Relaxed structures: TiPd3

The amount of Sc in TiPd3 was varied, by putting it in place of one Ti atom in cells of 36 and 16 atoms. In each cell the atoms and the lattice relaxed.

TiPd3 (Pm-3m), relaxed in AM05 (VASP):
{"group": "Pm-3m", "cell": {"a": 3.862}, "sites": [["Pd", "3c", 0, 0.5, 0.5], ["Ti", "1a", 0, 0, 0]]}

Sc substituting for Ti in TiPd3 (Pm-3m), 11.1% Sc, relaxed in r2SCAN (our DFT code):
{"group": "R-3", "cell": {"a": 9.555, "c": 20.267}, "sites": [["Pd", "9e", 0, 0.5, 0], ["Pd", "18f", 0.0005, 0.8311, 0.8873], ["Pd", "18f", 0.0011, 0.8343, 0.2226], ["Pd", "18f", 0.0017, 0.1672, 0.4446], ["Pd", "18f", 0.0043, 0.5023, 0.3332], ["Sc", "3a", 0, 0, 0], ["Ti", "6c", 0, 0, 0.3336], ["Ti", "18f", 0, 0.3323, 0.889]]}

Sc substituting for Ti in TiPd3 (Pm-3m), 11.1% Sc, relaxed in PBEsol (our DFT code):
{"group": "R-3", "cell": {"a": 9.491, "c": 20.132}, "sites": [["Pd", "9e", 0, 0.5, 0], ["Pd", "18f", 0.0005, 0.8312, 0.8874], ["Pd", "18f", 0.001, 0.8343, 0.2226], ["Pd", "18f", 0.0016, 0.1672, 0.4446], ["Pd", "18f", 0.0041, 0.5023, 0.3332], ["Sc", "3a", 0, 0, 0], ["Ti", "6c", 0, 0, 0.3336], ["Ti", "18f", 0, 0.6677, 0.111]]}

Sc substituting for Ti in TiPd3 (Pm-3m), 11.1% Sc, relaxed in HSE06 (our DFT code):
{"group": "R-3", "cell": {"a": 9.539, "c": 20.232}, "sites": [["Pd", "9e", 0, 0.5, 0], ["Pd", "18f", 0.0007, 0.831, 0.8872], ["Pd", "18f", 0.0013, 0.8345, 0.2227], ["Pd", "18f", 0.0022, 0.1674, 0.4446], ["Pd", "18f", 0.0045, 0.5024, 0.3331], ["Sc", "3a", 0, 0, 0], ["Ti", "6c", 0, 0, 0.3336], ["Ti", "18f", 0.0001, 0.3326, 0.8889]]}

Sc substituting for Ti in TiPd3 (Pm-3m), 25% Sc, relaxed in r2SCAN (our DFT code):
{"group": "Im-3m", "cell": {"a": 7.822}, "sites": [["Pd", "24h", 0, 0.2525, 0.2525], ["Sc", "2a", 0, 0, 0], ["Ti", "6b", 0, 0, 0.5]]}

Sc substituting for Ti in TiPd3 (Pm-3m), 25% Sc, relaxed in PBEsol (our DFT code):
{"group": "Im-3m", "cell": {"a": 7.769}, "sites": [["Pd", "24h", 0, 0.2524, 0.2524], ["Sc", "2a", 0, 0, 0], ["Ti", "6b", 0, 0, 0.5]]}

Sc substituting for Ti in TiPd3 (Pm-3m), 25% Sc, relaxed in AM05 (VASP):
{"group": "Im-3m", "cell": {"a": 7.76}, "sites": [["Pd", "24h", 0, 0.2525, 0.2525], ["Sc", "2a", 0, 0, 0], ["Ti", "6b", 0, 0, 0.5]]}

Sc substituting for Ti in TiPd3 (Pm-3m), 25% Sc, relaxed in SCAN (VASP):
{"group": "Im-3m", "cell": {"a": 7.793}, "sites": [["Pd", "24h", 0, 0.2526, 0.2526], ["Sc", "2a", 0, 0, 0], ["Ti", "6b", 0, 0, 0.5]]}

Sc substituting for Ti in TiPd3 (Pm-3m), 25% Sc, relaxed in HSE06 (our DFT code):
{"group": "Im-3m", "cell": {"a": 7.812}, "sites": [["Pd", "24h", 0, 0.2526, 0.2526], ["Sc", "2a", 0, 0, 0], ["Ti", "6b", 0, 0, 0.5]]}
